Monoclinic TaCoIrAl5 from first principles

This crystal was built from TaNbNiAl5 (Pmm2; itself made from TaAl3 by substitution) by replacing Nb by Co, then replacing Ni by Ir, then rearranging the Co and Ta atoms into a pattern of space group P2.

How was it computed?
The geometry is from r2SCAN (our DFT code, 500 eV cutoff) under symmetry constraints. Single-point runs followed with the hybrid HSE06 (our DFT code). Values from PBEsol (our DFT code) follow a separate relaxation.

Computing times, on virtual CPUs of a shared AMD EPYC server
Method | k-points | One run
r2SCAN (our DFT code) | 7×4×4 | 2.9 min on 2 CPUs
r2SCAN (VASP) | 7×4×4 | not given
PBEsol (our DFT code) | 7×4×4 | 3.1 min on 1 CPU
r2SCAN+rVV10 (our DFT code) | 7×4×4 | 2 min on 2 CPUs
HSE06 (our DFT code) | 7×4×4 | 3.9 min on 8 CPUs
One run is the wall time to compute the 24-atom cell from scratch, at fixed geometry with those k-points, plus any analysis of its bands, orbitals and charges, which differs between methods.

The properties listed below are for a state with no moment on Co. HSE06 tends to make a metal's bands too wide and its moments too large, so a GGA is often nearer to measurement. The density of states is a broadened average over interpolated bands, and can be 20% or more from the value at the Fermi level itself.

Where are the atoms?
Monoclinic, P2 (No. 3), with a = 5.332 Å, b = 8.208 Å, c = 8.268 Å, β = 107.2°
Al 1a (0, 0.492, 0), 2e (0.338, 0.486, 0.650), 2e (0.294, 0.255, 0.169), 1b (0, 0.260, 1/2), 1c (1/2, 0.021, 0), 2e (0.155, 0.008, 0.316), 2e (0.833, 0.746, 0.167), 1d (1/2, 0.740, 1/2), 2e (0.334, 0.748, 0.166), 1b (0, 0.734, 1/2)
Ir 2e (0.816, 0.252, 0.170), 1d (1/2, 0.253, 1/2)
Co 1a (0, 0.978, 0), 2e (0.169, 0.521, 0.321)
Ta 2e (0.327, 0.998, 0.657), 1c (1/2, 0.493, 0)

What is known of its stability?
At 0 K, the machine-learned potential MACE-MPA-0 finds a vibration that is very soft or unstable. In r2SCAN another ordering, of space group P2, lies 44 meV/atom lower.

What does the calculation predict?
Property | Method and value
Formation energy (eV/atom) | r2SCAN gives −0.369, PBEsol gives −0.357
Volume per atom (Å³) | r2SCAN gives 14.40, PBEsol gives 14.34
Density of states within 0.4 eV of E_F (states/eV per atom) | r2SCAN gives 0.48, HSE06 gives 0.35, PBEsol gives 0.52

It has no band gap in r2SCAN. It has none in HSE06 either.